Relaxed structures: La6AlSb2

Films of La6AlSb2 with (10-10) faces were cut to different thicknesses. Each has the bulk's composition, and bare surfaces. Indices refer to the conventional cell of the ordered crystal (P-62m). The in-plane lattice was held at the bulk's, and all atoms relaxed.

La6AlSb2 (P-62m), relaxed in PBEsol:
{"group": "P-62m", "cell": {"a": 8.487, "c": 4.457}, "sites": [["Al", "1a", 0, 0, 0], ["La", "3f", 0, 0.431, 0], ["La", "3g", 0, 0.7508, 0.5], ["Sb", "2d", "1/3", "2/3", 0.5]]}

La6AlSb2 (P-62m), relaxed in r2SCAN+D3(BJ):
{"group": "P-62m", "cell": {"a": 8.543, "c": 4.552}, "sites": [["Al", "1a", 0, 0, 0], ["La", "3f", 0, 0.4328, 0], ["La", "3g", 0, 0.7546, 0.5], ["Sb", "2d", "1/3", "2/3", 0.5]]}

The (10-10) surface of La6AlSb2 (P-62m), 7.3 Å film, relaxed in r2SCAN:
9
Lattice="8.61 0 0 0 4.5748 0 0 0 19.3356" pbc="T T F"
La 6.457 0 6.703
Sb 8.576 2.287 7.261
La 3.147 2.287 7.758
La 0.624 0 9.668
Al 4.102 0 9.668
La 6.269 2.287 9.668
La 3.147 2.287 11.578
Sb 8.576 2.287 12.074
La 6.457 0 12.633

The (10-10) surface of La6AlSb2 (P-62m), 7.3 Å film, relaxed in PBEsol:
9
Lattice="8.4868 0 0 0 4.4573 0 0 0 19.3356" pbc="T T F"
La 6.286 0 6.794
Sb 8.457 2.229 7.255
La 3.101 2.229 7.789
La 0.626 0 9.668
Al 4.108 0 9.668
La 6.255 2.229 9.668
La 3.101 2.229 11.546
Sb 8.457 2.229 12.081
La 6.286 0 12.542

The (10-10) surface of La6AlSb2 (P-62m), 7.3 Å film, relaxed in r2SCAN+D3(BJ):
9
Lattice="8.5435 0 0 0 4.552 0 0 0 19.3356" pbc="T T F"
La 6.387 0 6.696
Sb 8.511 2.276 7.247
La 3.128 2.276 7.76
La 0.615 0 9.668
Al 4.082 0 9.668
La 6.242 2.276 9.668
La 3.128 2.276 11.575
Sb 8.511 2.276 12.088
La 6.387 0 12.639

The (10-10) surface of La6AlSb2 (P-62m), 14.7 Å film, relaxed in r2SCAN:
18
Lattice="8.61 0 0 0 4.5748 0 0 0 26.6852" pbc="T T F"
La 6.45 0 6.818
La 3.109 2.287 7.19
Sb 8.548 2.287 7.517
Al 4.05 0 9.09
La 0.73 0 9.758
La 6.151 2.287 9.783
La 3.394 2.287 11.257
Sb 0.081 2.287 12.17
La 6.232 0 12.825
La 1.927 0 13.86
Sb 4.386 2.287 14.515
La 7.699 2.287 15.428
La 5.035 0 16.927
La 1.846 2.287 16.903
Al 8.355 0 17.595
Sb 4.243 2.287 19.168
La 7.414 2.287 19.495
La 2.145 0 19.867

The (10-10) surface of La6AlSb2 (P-62m), 14.7 Å film, relaxed in PBEsol:
18
Lattice="8.4868 0 0 0 4.4573 0 0 0 26.6852" pbc="T T F"
La 6.216 0 6.874
La 3.045 2.229 7.362
Sb 8.352 2.229 7.527
Al 4.021 0 9.243
La 0.713 0 9.743
La 6.125 2.229 9.881
La 3.367 2.229 11.369
Sb 0.135 2.229 12.148
La 6.217 0 12.898
La 1.974 0 13.787
Sb 4.378 2.229 14.537
La 7.611 2.229 15.316
La 1.881 2.229 16.804
La 4.957 0 16.942
Al 8.264 0 17.443
Sb 4.108 2.229 19.158
La 7.288 2.229 19.323
La 1.972 0 19.811

The (10-10) surface of La6AlSb2 (P-62m), 14.7 Å film, relaxed in r2SCAN+D3(BJ):
18
Lattice="8.5435 0 0 0 4.552 0 0 0 26.6852" pbc="T T F"
La 6.377 0 6.823
La 3.092 2.276 7.195
Sb 8.476 2.276 7.53
Al 4.018 0 9.112
La 0.725 0 9.764
La 6.11 2.276 9.807
La 3.374 2.276 11.278
Sb 0.086 2.276 12.168
La 6.188 0 12.837
La 1.916 0 13.849
Sb 4.358 2.276 14.517
La 7.646 2.276 15.407
La 4.997 0 16.921
La 1.838 2.276 16.878
Al 8.29 0 17.573
Sb 4.204 2.276 19.156
La 7.364 2.276 19.49
La 2.105 0 19.863

The (10-10) surface of La6AlSb2 (P-62m), 22.0 Å film, relaxed in r2SCAN:
27
Lattice="8.61 0 0 0 4.5748 0 0 0 34.0349" pbc="T T F"
La 6.461 0 6.754
La 3.138 2.287 7.149
Sb 8.553 2.287 7.452
Al 4.128 0 9.029
La 0.785 0 9.665
La 6.23 2.287 9.793
La 3.477 2.287 11.222
Sb 0.171 2.287 12.069
La 6.21 0 12.893
La 1.842 0 13.849
Sb 4.208 2.287 14.556
La 7.455 2.287 15.095
La 4.88 0 17.017
Al 8.387 0 17.017
La 1.956 2.287 17.017
La 7.455 2.287 18.94
Sb 4.208 2.287 19.479
La 1.842 0 20.186
La 6.21 0 21.142
Sb 0.171 2.287 21.966
La 3.477 2.287 22.813
La 6.23 2.287 24.241
La 0.785 0 24.37
Al 4.128 0 25.006
Sb 8.553 2.287 26.582
La 3.138 2.287 26.886
La 6.461 0 27.281

The (10-10) surface of La6AlSb2 (P-62m), 22.0 Å film, relaxed in PBEsol:
27
Lattice="8.4868 0 0 0 4.4573 0 0 0 34.0349" pbc="T T F"
La 6.203 0 6.87
La 3.028 2.229 7.342
Sb 8.329 2.229 7.54
Al 4.04 0 9.21
La 0.721 0 9.734
La 6.144 2.229 9.932
La 3.403 2.229 11.36
Sb 0.179 2.229 12.132
La 6.186 0 12.978
La 1.871 0 13.895
Sb 4.224 2.229 14.583
La 7.421 2.229 15.132
La 4.887 0 17.017
Al 8.382 0 17.017
La 2.047 2.229 17.017
La 7.421 2.229 18.903
Sb 4.224 2.229 19.452
La 1.871 0 20.14
La 6.186 0 21.057
Sb 0.179 2.229 21.903
La 3.403 2.229 22.675
La 6.144 2.229 24.103
La 0.721 0 24.301
Al 4.04 0 24.824
Sb 8.329 2.229 26.495
La 3.028 2.229 26.692
La 6.203 0 27.165

The (10-10) surface of La6AlSb2 (P-62m), 22.0 Å film, relaxed in r2SCAN+D3(BJ):
27
Lattice="8.5435 0 0 0 4.552 0 0 0 34.0349" pbc="T T F"
La 6.381 0 6.785
La 3.115 2.276 7.182
Sb 8.475 2.276 7.49
Al 4.091 0 9.079
La 0.775 0 9.7
La 6.183 2.276 9.844
La 3.454 2.276 11.266
Sb 0.174 2.276 12.096
La 6.173 0 12.928
La 1.831 0 13.872
Sb 4.181 2.276 14.572
La 7.409 2.276 15.11
La 4.849 0 17.017
Al 8.331 0 17.017
La 1.945 2.276 17.017
La 7.409 2.276 18.925
Sb 4.181 2.276 19.462
La 1.831 0 20.163
La 6.173 0 21.106
Sb 0.174 2.276 21.939
La 3.454 2.276 22.769
La 6.183 2.276 24.191
La 0.775 0 24.335
Al 4.091 0 24.956
Sb 8.475 2.276 26.545
La 3.115 2.276 26.853
La 6.381 0 27.25
